Relaxed structures: TaSiC2

In TaSiC2, one C atom in 16 (next to 3 Si and 1 Ta) was replaced by N, P or As. All runs used one cell of 32 atoms, in which the atoms and the lattice relaxed.

N substituting for C (next to 3 Si and 1 Ta) in TaSiC2 (P63mc), 1 in 16, relaxed in PBE (VASP):
{"group": "P3m1", "cell": {"a": 6.39, "c": 11.193}, "sites": [["C", "1b", "1/3", "2/3", 0.2389], ["C", "1c", "2/3", "1/3", 0.014], ["C", "1c", "2/3", "1/3", 0.5138], ["C", "3d", 0.1638, 0.3277, 0.0158], ["C", "3d", 0.1665, 0.333, 0.5162], ["C", "3d", 0.3339, 0.167, 0.2394], ["C", "3d", 0.5009, 0.0018, 0.7393], ["N", "1a", 0, 0, 0.7333], ["Si", "1c", "2/3", "1/3", 0.1885], ["Si", "1c", "2/3", "1/3", 0.6872], ["Si", "3d", 0.1664, 0.3329, 0.1897], ["Si", "3d", 0.1687, 0.3375, 0.6859], ["Ta", "1a", 0, 0, 0.9318], ["Ta", "1b", "1/3", "2/3", 0.4337], ["Ta", "3d", 0.0027, 0.5014, 0.9356], ["Ta", "3d", 0.3329, 0.1664, 0.4337]]}

P substituting for C (next to 3 Si and 1 Ta) in TaSiC2 (P63mc), 1 in 16, relaxed in PBE (VASP):
{"group": "P3m1", "cell": {"a": 6.473, "c": 11.28}, "sites": [["C", "1b", "1/3", "2/3", 0.2412], ["C", "1c", "2/3", "1/3", 0.0169], ["C", "1c", "2/3", "1/3", 0.5128], ["C", "3d", 0.0011, 0.5006, 0.7364], ["C", "3d", 0.167, 0.334, 0.5093], ["C", "3d", 0.1764, 0.3527, 0.0183], ["C", "3d", 0.3329, 0.1665, 0.2398], ["P", "1a", 0, 0, 0.7532], ["Si", "1c", "2/3", "1/3", 0.1892], ["Si", "1c", "2/3", "1/3", 0.6866], ["Si", "3d", 0.168, 0.336, 0.1903], ["Si", "3d", 0.1832, 0.3664, 0.6774], ["Ta", "1a", 0, 0, 0.9668], ["Ta", "1b", "1/3", "2/3", 0.4318], ["Ta", "3d", 0.3346, 0.1673, 0.4323], ["Ta", "3d", 0.5025, 0.005, 0.9326]]}

As substituting for C (next to 3 Si and 1 Ta) in TaSiC2 (P63mc), 1 in 16, relaxed in PBE (VASP):
{"group": "P3m1", "cell": {"a": 6.495, "c": 11.291}, "sites": [["As", "1a", 0, 0, 0.7557], ["C", "1b", "1/3", "2/3", 0.2413], ["C", "1c", "2/3", "1/3", 0.0185], ["C", "1c", "2/3", "1/3", 0.5124], ["C", "3d", 0.0011, 0.5005, 0.7361], ["C", "3d", 0.167, 0.334, 0.5081], ["C", "3d", 0.1783, 0.3565, 0.0182], ["C", "3d", 0.3327, 0.1664, 0.2398], ["Si", "1c", "2/3", "1/3", 0.1896], ["Si", "1c", "2/3", "1/3", 0.6867], ["Si", "3d", 0.1684, 0.3368, 0.1903], ["Si", "3d", 0.1875, 0.3751, 0.6749], ["Ta", "1a", 0, 0, 0.9752], ["Ta", "1b", "1/3", "2/3", 0.4316], ["Ta", "3d", 0.3347, 0.1674, 0.4321], ["Ta", "3d", 0.5035, 0.007, 0.9327]]}
